SrIrNiZn (R3m)

The starting structure is a calculated one from the Alexandria database (agm005212305).

Structure relaxed by r2SCAN in our DFT code. Also run on that structure: the hybrid HSE06 (our DFT code). Relaxed separately: PBEsol (our DFT code) and the machine-learned potential SevenNet-0.

Computing times, on virtual CPUs of a shared AMD EPYC server
Method | k-points | One run
r2SCAN (our DFT code) | 10×10×10 | 60 s on 1 CPU
r2SCAN (VASP) | 10×10×10 | not given
PBEsol (our DFT code) | 10×10×10 | 50 s on 1 CPU
r2SCAN (our DFT code, second run) | 10×10×10 | 38 s on 1 CPU
HSE06 (our DFT code) | 10×10×10 | 93 s on 8 CPUs
HSEsol (our DFT code) | 10×10×10 | 68 s on 8 CPUs
SevenNet-0 | n/a | under 1 s on 1 CPU
One run is the wall time to compute the 4-atom cell from scratch, at fixed geometry with those k-points, plus any analysis of its bands, orbitals and charges, which differs between methods.

The properties listed below are for a state with no moment on Ni. The Fermi velocity is from interpolated bands, which at times puts it 10 to 20% too low. HSE06 tends to make a metal's bands too wide and its moments too large, so a GGA is often nearer to measurement. The density of states is a broadened average over interpolated bands, and can be 20% or more from the value at the Fermi level itself.

data_SrIrNiZn
_symmetry_space_group_name_H-M 'R3m'
_symmetry_Int_Tables_number 160
_cell_length_a 4.232
_cell_length_b 4.232
_cell_length_c 15.654
_cell_angle_alpha 90
_cell_angle_beta 90
_cell_angle_gamma 120
loop_
_atom_site_label
_atom_site_fract_x
_atom_site_fract_y
_atom_site_fract_z
Ni1 0 0 0.1899
Zn1 0 0 0.81
Sr1 0 0 0.0007
Ir1 0 0 0.5093

Property | r2SCAN | HSE06 | PBEsol | SevenNet-0
Formation energy (eV/atom) | −0.265 | n/a | −0.189 | −0.225
Volume per atom (Å³) | 20.23 | n/a | 19.77 | 20.27
Bulk modulus (GPa) | n/a | n/a | 83 | 79
Density of states at E_F (states/eV per atom) | 0.51 | 0.38 | 0.55 | n/a
Shear modulus (GPa) | n/a | n/a | 33 | 26
Debye temperature from elasticity (K) | n/a | n/a | 244 | 216
Highest phonon at Γ (cm⁻¹) | n/a | n/a | 254 | 227
Mean Fermi velocity (10⁵ m/s) | 4.1 | 5.6 | 3.7 | n/a

It has no band gap in r2SCAN, and the states at the Fermi level are mainly Ni d and Ir d. It has none in HSE06 or HSEsol either.

At 0 K, PBEsol finds no imaginary vibration at the zone centre.